Crystal record: AlInB2Sb4 (P222)

AlInB2Sb4 was modelled from InGaSb2 (C222; itself made from InSb by substitution) by making a 1 + 1 superlattice of In and Al (010) planes ({110} on the underlying tetragonal axes), then replacing Ga by B.

Method
We optimised the atoms and lattice with plane-wave PBEsol in VASP, keeping the symmetry.

Computing times, on virtual CPUs of a shared Intel Xeon server
Method | k-points | One run
PBEsol (VASP) | 12×5×5 | 2.8 min on 1 CPU
One run is the wall time to compute the 8-atom cell from scratch, at fixed geometry with those k-points, plus any analysis of its bands, orbitals and charges, which differs between methods.

The cell's proportions changed by 24% as it relaxed. A machine-learned potential finds that this structure, once disturbed, distorts and gains at least 135 meV per atom. The density of states is a broadened average over interpolated bands, and can be 20% or more from the value at the Fermi level itself.

Structure
The crystal is orthorhombic (P222). Its primitive cell in POSCAR format:
AlInB2Sb4
1.0
0 3.2798 0
0 0 6.7006
7.4972 0 0
B Al In Sb
2 1 1 4
Direct
0.5 0 0
0 0.5 0
0 0 0.5
0.5 0.5 0.5
0.7637 0.2431 0.1969
0.2363 0.7569 0.1969
0.2363 0.2431 0.8031
0.7637 0.7569 0.8031

Properties
Property | PBEsol
Formation energy (eV/atom) | 0.569
Volume per atom (Å³) | 20.60
Density of states at E_F (states/eV per atom) | 0.38

It has no band gap in PBEsol. Local-orbital optB88-vdW in the program SIESTA has no result, as its cell changes shape by over a third as it relaxes. r2SCAN in the program VASP has no result, as its cell changes shape by over a third as it relaxes.

Stability
In PBEsol it is unstable against its elements.